Relaxed structures: Na2Si2Se5

One point defect at a time was put into Na2Si2Se5: Si vacancy (site 1 of 2); Si vacancy (site 2 of 2); H interstitial. The perfect cell has 36 atoms. Its lattice was held, and the atoms relaxed.

Na2Si2Se5 (Cmcm), relaxed in PBEsol (GPAW):
{"group": "Cmcm", "cell": {"a": 13.292, "b": 13.149, "c": 10.862}, "sites": [["Na", "8e", 0.1481, 0, 0], ["Na", "8g", 0.1739, 0.2457, 0.75], ["Se", "4c", 0, 0.1494, 0.25], ["Se", "4c", 0, 0.4411, 0.75], ["Se", "8f", 0, 0.1571, 0.5853], ["Se", "8g", 0.2258, 0.0462, 0.25], ["Se", "16h", 0.1436, 0.3526, 0.0756], ["Si", "8f", 0, 0.2545, 0.0817], ["Si", "8g", 0.1355, 0.4526, 0.25]]}

A neutral Si vacancy (site 1 of 2) in Na2Si2Se5 (Cmcm), 36-atom cell, relaxed in PBEsol (GPAW):
35
Lattice="6.6462 -6.5746 0 6.6462 6.5746 0 0 0 10.8617" pbc="T T T"
Na 11.186 0.014 -0.001
Se 4.724 -2.002 0.818
Se 8.544 -2.001 0.815
Si 6.634 -3.295 0.883
Se 6.641 4.483 0.956
Se 6.628 -4.665 2.715
Si 4.828 -0.692 2.715
Si 8.415 -0.702 2.715
Se 2.973 0.521 2.715
Se 10.228 0.582 2.715
Se 6.626 0.706 2.715
Na 4.303 3.241 2.715
Na 8.996 3.345 2.715
Si 6.634 -3.295 4.548
Se 6.641 4.483 4.475
Se 4.724 -2.002 4.613
Se 8.544 -2.001 4.616
Na 1.995 -0.057 5.441
Na 11.186 0.014 5.432
Se 6.612 -4.619 6.329
Se 4.748 1.903 6.294
Si 6.481 3.348 6.365
Se 8.517 2.458 6.945
Na 8.97 -3.685 8.146
Na 4.926 -2.82 8.146
Se 10.558 -1.078 8.146
Se 6.883 -0.746 8.146
Se 3.034 -0.496 8.146
Si 5.073 0.463 8.146
Se 6.209 4.938 8.146
Se 8.517 2.458 9.347
Si 6.481 3.348 9.927
Se 6.612 -4.619 9.964
Se 4.748 1.903 9.998
Na 1.995 -0.057 10.852

A neutral Si vacancy (site 2 of 2) in Na2Si2Se5 (Cmcm), 36-atom cell, relaxed in PBEsol (GPAW):
35
Lattice="6.6462 -6.5746 0 6.6462 6.5746 0 0 0 10.8617" pbc="T T T"
Na 1.814 -0.001 0.168
Na 11.479 -0.001 0.168
Se 4.728 -1.853 0.798
Se 8.564 -1.853 0.798
Si 6.646 -3.128 0.856
Se 6.646 4.512 0.91
Na 4.537 3.453 2.6
Na 8.755 3.453 2.6
Se 6.646 -4.549 2.651
Si 4.838 -0.561 2.707
Si 8.455 -0.561 2.707
Se 3.036 0.724 2.732
Se 10.256 0.724 2.732
Se 6.646 0.821 2.686
Si 6.646 -3.191 4.491
Se 4.732 -1.913 4.581
Se 8.561 -1.913 4.581
Se 6.646 4.534 4.874
Na 2 0.01 5.453
Na 11.292 0.01 5.453
Se 4.725 1.749 6.031
Se 8.568 1.749 6.031
Se 6.646 -4.499 6.291
Si 6.646 2.975 6.479
Na 4.467 -3.289 8.037
Na 8.826 -3.289 8.037
Si 4.795 0.596 7.997
Si 8.497 0.596 7.997
Se 6.646 -0.744 8.257
Se 2.968 -0.629 8.266
Se 10.324 -0.629 8.266
Se 6.646 3.528 9.123
Se 4.774 2.179 9.706
Se 8.518 2.179 9.706
Se 6.646 -4.416 9.903

A neutral H interstitial in Na2Si2Se5 (Cmcm), 36-atom cell, relaxed in PBEsol (GPAW):
37
Lattice="6.6462 -6.5746 0 6.6462 6.5746 0 0 0 10.8617" pbc="T T T"
Se 4.71 -1.892 0.75
Se 8.582 -1.892 0.75
Si 6.646 -3.177 0.842
Se 6.646 4.54 0.87
Se 6.646 0.779 2.649
Na 4.339 3.339 2.624
Na 8.954 3.339 2.624
Se 6.646 -4.568 2.666
Si 4.678 -0.69 2.715
Si 8.614 -0.69 2.715
Se 2.87 0.587 2.704
Se 10.422 0.587 2.704
H 6.646 0.865 4.152
Se 6.646 4.468 4.423
Si 6.646 -3.216 4.525
Se 4.692 -1.957 4.645
Se 8.601 -1.957 4.645
Na 1.932 -0.039 5.437
Na 11.361 -0.039 5.437
Se 4.738 1.904 6.19
Se 8.554 1.904 6.19
Se 6.646 -4.518 6.33
Si 6.646 3.217 6.261
Na 4.341 -3.349 8.086
Na 8.952 -3.349 8.086
Se 6.646 -0.802 8.141
Se 2.998 -0.623 8.125
Se 10.295 -0.623 8.125
Si 4.845 0.604 8.113
Si 8.448 0.604 8.113
Se 6.646 4.624 8.07
Se 6.646 -4.456 9.883
Si 6.646 3.257 9.915
Se 4.728 1.962 9.99
Se 8.564 1.962 9.99
Na 1.945 0.035 10.801
Na 11.347 0.035 10.801
